CsBC (P63/mmc)

This crystal was derived from NaBC (P63/mmc) by replacing Na by Cs.

Method
The geometry is from r2SCAN (VASP, 520 eV cutoff) under symmetry constraints. Single-point runs followed with the hybrid HSE06 (VASP). Values from PBEsol (VASP) follow a separate relaxation.

Computing times, on virtual CPUs of a shared Intel Xeon server
Method | k-points | One run
r2SCAN (VASP) | 13×13×4 | not given
PBEsol (VASP) | 13×13×4 | not given
TM (VASP) | 13×13×4 | not given
r2SCAN+D3(BJ) (GPAW) | 13×13×4 | 2.4 min on 4 CPUs
HSE06 (VASP) | 12×12×4 | not given
HSEsol (VASP) | 7×7×2 | not given
RPA@r2SCAN (VASP) | n/a | not given
One run is the wall time to compute the 6-atom cell from scratch, at fixed geometry with those k-points, plus any analysis of its bands, orbitals and charges, which differs between methods. HSE06 (VASP) takes its exact exchange from every second k-point along each axis. The RPA's time for a cell covers about twenty starts of its program, on the primitive cell and several k-meshes, which count as one run.

A machine-learned potential finds that this structure, once disturbed, distorts and gains at least 353 meV per atom. The formation energy's elemental references include diamond-cubic C. Optical values are for the mean permittivity over polarisations, from direct transitions, broadened by 0.1 eV or more, and lack excitons, local fields and phonons. They have a k-mesh of their own (28×28×10), which can leave them a few per cent off. The onset of absorption is not the band gap. In tests on known crystals, it was typically 23% too low in PBEsol and 8% too low in r2SCAN.

Structure
data_CsBC
_symmetry_space_group_name_H-M 'P63/mmc'
_symmetry_Int_Tables_number 194
_cell_length_a 3.072
_cell_length_b 3.072
_cell_length_c 11.145
_cell_angle_alpha 90
_cell_angle_beta 90
_cell_angle_gamma 120
loop_
_atom_site_label
_atom_site_fract_x
_atom_site_fract_y
_atom_site_fract_z
B1 0.3333 0.6667 0.25
C1 0.6667 0.3333 0.25
Cs1 0 0 0

Stability
At 0 K, PBEsol finds no imaginary vibration at the zone centre. In r2SCAN it is unstable against its elements. The RPA's numerical error is about 5 meV per atom in a crystal with a clear gap and 15 in one without, or at times three times that, so it doesn't resolve smaller differences. In RPA@r2SCAN (VASP), at the r2SCAN geometry, this crystal's formation energy from the elements is 0.655 eV/atom.

Properties
Property | r2SCAN | HSE06 | PBEsol
Band gap (eV) | 0.09 | 0.39 | 0.00
Formation energy (eV/atom) | 0.734 | n/a | 0.709
Volume per atom (Å³) | 15.18 | n/a | 14.57
Onset of strong absorption (10 per μm), in eV | 1.03 | n/a | n/a
Reflectance at 589 nm (%) | 27.9 | n/a | 30.3
Refractive index at 589 nm | 2.83 | n/a | 2.98